Relaxed structures: LiIrAl2

In LiIrAl2, every Ir atom was replaced by Ni, Rh or Pd. Each began in the structure of LiIrAl2, and the atoms and the lattice relaxed within its symmetry.

LiIrAl2 (Fm-3m), relaxed in optB88-vdW (VASP):
{"group": "Fm-3m", "cell": {"a": 6.041}, "sites": [["Al", "8c", 0.25, 0.25, 0.25], ["Ir", "4a", 0, 0, 0], ["Li", "4b", 0, 0, 0.5]]}

LiIrAl2 (Fm-3m), relaxed in SCAN (VASP):
{"group": "Fm-3m", "cell": {"a": 5.969}, "sites": [["Al", "8c", 0.25, 0.25, 0.25], ["Ir", "4a", 0, 0, 0], ["Li", "4b", 0, 0, 0.5]]}

LiIrAl2 (Fm-3m), relaxed in PBE (SIESTA):
{"group": "Fm-3m", "cell": {"a": 6.059}, "sites": [["Al", "8c", 0.25, 0.25, 0.25], ["Ir", "4a", 0, 0, 0], ["Li", "4b", 0, 0, 0.5]]}

LiNiAl2 (Fm-3m), relaxed in PBEsol (our DFT code):
{"group": "Fm-3m", "cell": {"a": 5.831}, "sites": [["Al", "8c", 0.25, 0.25, 0.25], ["Li", "4b", 0, 0, 0.5], ["Ni", "4a", 0, 0, 0]]}

LiNiAl2 (Fm-3m), relaxed in optB88-vdW (VASP):
{"group": "Fm-3m", "cell": {"a": 5.883}, "sites": [["Al", "8c", 0.25, 0.25, 0.25], ["Li", "4b", 0, 0, 0.5], ["Ni", "4a", 0, 0, 0]]}

LiNiAl2 (Fm-3m), relaxed in SCAN (VASP):
{"group": "Fm-3m", "cell": {"a": 5.823}, "sites": [["Al", "8c", 0.25, 0.25, 0.25], ["Li", "4b", 0, 0, 0.5], ["Ni", "4a", 0, 0, 0]]}

LiRhAl2 (Fm-3m), relaxed in optB88-vdW (VASP):
{"group": "Fm-3m", "cell": {"a": 6.033}, "sites": [["Al", "8c", 0.25, 0.25, 0.25], ["Li", "4b", 0, 0, 0.5], ["Rh", "4a", 0, 0, 0]]}

LiRhAl2 (Fm-3m), relaxed in SCAN (VASP):
{"group": "Fm-3m", "cell": {"a": 5.966}, "sites": [["Al", "8c", 0.25, 0.25, 0.25], ["Li", "4b", 0, 0, 0.5], ["Rh", "4a", 0, 0, 0]]}

LiRhAl2 (Fm-3m), relaxed in PBE (SIESTA):
{"group": "Fm-3m", "cell": {"a": 6.058}, "sites": [["Al", "8c", 0.25, 0.25, 0.25], ["Li", "4b", 0, 0, 0.5], ["Rh", "4a", 0, 0, 0]]}

LiPdAl2 (Fm-3m), relaxed in optB88-vdW (VASP):
{"group": "Fm-3m", "cell": {"a": 6.103}, "sites": [["Al", "8c", 0.25, 0.25, 0.25], ["Li", "4b", 0, 0, 0.5], ["Pd", "4a", 0, 0, 0]]}

LiPdAl2 (Fm-3m), relaxed in SCAN (VASP):
{"group": "Fm-3m", "cell": {"a": 6.029}, "sites": [["Al", "8c", 0.25, 0.25, 0.25], ["Li", "4b", 0, 0, 0.5], ["Pd", "4a", 0, 0, 0]]}

LiPdAl2 (Fm-3m), relaxed in PBE (SIESTA):
{"group": "Fm-3m", "cell": {"a": 6.13}, "sites": [["Al", "8c", 0.25, 0.25, 0.25], ["Li", "4b", 0, 0, 0.5], ["Pd", "4a", 0, 0, 0]]}

LiNiAl2 (Fm-3m), held on the lattice of LiIrAl2, spin-polarized, relaxed in PBEsol (our DFT code):
{"group": "Fm-3m", "cell": {"a": 5.993}, "sites": [["Al", "8c", 0.25, 0.25, 0.25], ["Li", "4b", 0, 0, 0.5], ["Ni", "4a", 0, 0, 0]]}

LiNiAl2 (Fm-3m), held on the lattice of LiIrAl2, spin-polarized, relaxed in optB88-vdW (VASP):
{"group": "Fm-3m", "cell": {"a": 6.041}, "sites": [["Al", "8c", 0.25, 0.25, 0.25], ["Li", "4b", 0, 0, 0.5], ["Ni", "4a", 0, 0, 0]]}

LiNiAl2 (Fm-3m), held on the lattice of LiIrAl2, spin-polarized, relaxed in SCAN (VASP):
{"group": "Fm-3m", "cell": {"a": 5.969}, "sites": [["Al", "8c", 0.25, 0.25, 0.25], ["Li", "4b", 0, 0, 0.5], ["Ni", "4a", 0, 0, 0]]}

LiNiAl2 (Fm-3m), held on the lattice of LiIrAl2, spin-polarized, relaxed in PBE (SIESTA):
{"group": "Fm-3m", "cell": {"a": 6.059}, "sites": [["Al", "8c", 0.25, 0.25, 0.25], ["Li", "4b", 0, 0, 0.5], ["Ni", "4a", 0, 0, 0]]}
